Ta4Pd3Pt (Fmm2)

Ta4Pd3Pt was derived from TiPt (Pmma) by replacing 75% of the Pt by Pd in an ordered pattern, then replacing Ti by Ta.

Method
We optimised the atoms and lattice with plane-wave r2SCAN in VASP, keeping the symmetry. For comparison we relaxed it with the machine-learned potential MACE-MPA-0 and SOGGA (VASP).

Computing times, on virtual CPUs of a shared Intel Xeon server
Method | k-points | One run
r2SCAN (VASP) | 9×9×9 | not given
r2SCAN (GPAW) | 9×9×9 | 8.1 min on 8 CPUs
SOGGA (VASP) | 9×9×9 | not given
TPSS (VASP) | 9×9×9 | not given
MACE-MPA-0 | n/a | under 1 s on 1 CPU
One run is the wall time to compute the 8-atom cell from scratch, at fixed geometry with those k-points, plus any analysis of its bands, orbitals and charges, which differs between methods.

A machine-learned potential finds that this structure, once disturbed, distorts and gains at least 8 meV per atom. SOGGA is a GGA for solids, which keeps the gradient expansion to second order. The density of states is a broadened average over interpolated bands, and can be 20% or more from the value at the Fermi level itself.

Structure
The crystal is orthorhombic, Fmm2 (No. 42), with a = 5.586 Å, b = 9.259 Å, c = 10.005 Å. Its sites are Ta 8d (0.250, 0, 0.2161), 8b (1/4, 1/4, 0.0342); Pt 4a (0, 0, 0.4629); Pd 4a (0, 0, 0.9596), 8c (0, 0.250, 0.2884).

Stability
At 0 K, MACE-MPA-0 finds no imaginary vibration in a supercell of 64 atoms.

Properties
Property | Method and value
Formation energy (eV/atom) | r2SCAN gives −0.341, MACE-MPA-0 gives −0.349, SOGGA gives −0.378
Volume per atom (Å³) | r2SCAN gives 16.17, MACE-MPA-0 gives 16.28, SOGGA gives 15.72
Bulk modulus (GPa) | MACE-MPA-0 gives 210
Density of states at E_F (states/eV per atom) | r2SCAN gives 0.91, SOGGA gives 0.91

It has no band gap in r2SCAN, and the states at the Fermi level are mainly Ta d.